Relaxed structures: Au5Cu4Ga2

Films of Au5Cu4Ga2 were cut with (001) or (100) faces. Each has the bulk's composition, and bare surfaces. Indices refer to the conventional cell of the ordered crystal (C2/m). The in-plane lattice was held at the bulk's, and all atoms relaxed.

Au5Cu4Ga2 (C2/m), relaxed in r2SCAN:
{"group": "C2/m", "cell": {"a": 8.788, "b": 3.867, "c": 9.964, "beta": 102.72}, "sites": [["Au", "2a", 0, 0, 0], ["Au", "4i", 0.1328, 0.5, 0.4405], ["Au", "4i", 0.2272, 0.5, 0.1056], ["Cu", "4i", 0.0543, 0.5, 0.8161], ["Cu", "4i", 0.1653, 0, 0.266], ["Ga", "4i", 0.0966, 0, 0.6453]]}

The (001) surface of Au5Cu4Ga2 (C2/m), 9.6 Å film, relaxed in r2SCAN:
11
Lattice="4.7996 0.0007 0 -1.5576 3.5384 0 0 0 21.4523" pbc="T T F"
Au 2.17 0.955 6.714
Ga 2.941 3.407 6.969
Cu 0.188 2.195 7.881
Cu 2.879 1.267 9.181
Au 0.429 0.189 9.595
Au 1.231 2.654 10.726
Au 3.59 1.58 11.857
Cu 1.14 0.502 12.271
Cu 2.273 3.113 13.572
Ga -0.48 1.901 14.483
Au 1.849 0.814 14.738

The (001) surface of Au5Cu4Ga2 (C2/m), 9.6 Å film, relaxed in PBEsol:
11
Lattice="4.7887 0 0 -1.5546 3.5316 0 0 0 21.4523" pbc="T T F"
Au 2.134 0.939 6.729
Ga 2.921 3.394 7.076
Cu 0.295 2.238 8.027
Cu 2.862 1.26 9.16
Au 0.411 0.181 9.658
Au 1.228 2.648 10.726
Au 3.599 1.584 11.794
Cu 1.147 0.505 12.292
Cu 2.16 3.059 13.425
Ga -0.466 1.903 14.376
Au 1.876 0.826 14.724

The (100) surface of Au5Cu4Ga2 (C2/m), 8.5 Å film, relaxed in r2SCAN:
22
Lattice="3.8661 0 0 0 9.9685 0 0 0 21.1369" pbc="T T F"
Au 0 8.06 6.514
Cu 1.933 6.513 7.115
Au 0 4.722 7.487
Ga 1.933 2.765 7.629
Cu 0 0.977 8.017
Au 1.933 9.192 8.103
Cu 0 7.105 8.903
Ga 1.933 5.324 9.252
Au 0 2.968 9.714
Cu 1.933 1.181 9.847
Au 0 9.455 10.395
Au 1.933 7.493 10.742
Cu 0 5.798 11.29
Au 1.933 4.011 11.423
Ga 0 1.655 11.885
Cu 1.933 9.842 12.234
Au 0 7.755 13.034
Cu 1.933 6.003 13.12
Ga 0 4.215 13.508
Au 1.933 2.257 13.65
Cu 0 0.466 14.022
Au 1.933 8.888 14.623

The (100) surface of Au5Cu4Ga2 (C2/m), 8.5 Å film, relaxed in PBEsol:
22
Lattice="3.8586 0 0 0 9.8047 0 0 0 21.1369" pbc="T T F"
Au 0 8.056 6.599
Cu 1.929 6.481 7.149
Au 0 4.72 7.418
Ga 1.929 2.716 7.613
Cu 0 0.964 8.042
Au 1.929 9.048 8.241
Cu 0 6.994 8.92
Ga 1.929 5.181 9.253
Au 0 3.01 9.658
Cu 1.929 1.245 9.931
Au 0 9.325 10.404
Au 1.929 7.345 10.733
Cu 0 5.619 11.206
Au 1.929 3.855 11.479
Ga 0 1.684 11.884
Cu 1.929 9.676 12.217
Au 0 7.622 12.896
Cu 1.929 5.901 13.094
Ga 0 4.149 13.524
Au 1.929 2.144 13.719
Cu 0 0.384 13.988
Au 1.929 8.614 14.538
